Monoclinic TaNb4Se2S2 from first principles

The starting structure is a calculated one, made by putting other elements into a structure from the Materials Project or the Crystallography Open Database and relaxing it with the learned potential PET-OMat.

How was it computed?
We optimised the atoms and lattice with plane-wave r2SCAN in our DFT code, keeping the symmetry. We then ran the hybrid HSE06 (our DFT code) on the result. For comparison we relaxed it with PBEsol (our DFT code).

Computing times, on virtual CPUs of a shared AMD EPYC server
Method | k-points | One run
r2SCAN (our DFT code) | 9×9×9 | 86 s on 2 CPUs
r2SCAN (GPAW) | 9×9×9 | not given
PBEsol (our DFT code) | 9×9×9 | 2.2 min on 1 CPU
HSE06 (our DFT code) | 9×9×9 | 80 s on 16 CPUs
One run is the wall time to compute the 9-atom cell from scratch, at fixed geometry with those k-points, plus any analysis of its bands, orbitals and charges, which differs between methods.

The formation energy's elemental references include the S8 molecule. HSE06 tends to make a metal's bands too wide and its moments too large, so a GGA is often nearer to measurement. The density of states is a broadened average over interpolated bands, and can be 20% or more from the value at the Fermi level itself.

Where are the atoms?
The crystal is monoclinic (C2/m). Its primitive cell in POSCAR format:
TaNb4Se2S2
1.0
0 -3.3787 0
-6.8642 1.6894 -0.0026
-0.3337 -1.6894 -6.9919
S Se Nb Ta
2 2 4 1
Direct
0.9372 0.6738 0.7993
0.0628 0.3262 0.2007
0.2936 0.2365 0.6493
0.7064 0.7635 0.3507
0.3757 0.0705 0.3192
0.6243 0.9295 0.6808
0.7023 0.3291 0.9245
0.2977 0.6709 0.0755
0 0 0

What does the calculation predict?
Property | Method and value
Formation energy (eV/atom) | r2SCAN gives −0.896, PBEsol gives −0.876
Volume per atom (Å³) | r2SCAN gives 18.02, PBEsol gives 17.50
Bulk modulus (GPa) | PBEsol gives 137
Density of states at E_F (states/eV per atom) | r2SCAN gives 0.47, HSE06 gives 0.37, PBEsol gives 0.50
Shear modulus (GPa) | PBEsol gives 67
Debye temperature from elasticity (K) | PBEsol gives 366

It has no band gap in r2SCAN, and the states at the Fermi level are mainly Nb d. It has none in HSE06 either.

What is known of its stability?
At 0 K, PBEsol finds no imaginary vibration at the zone centre.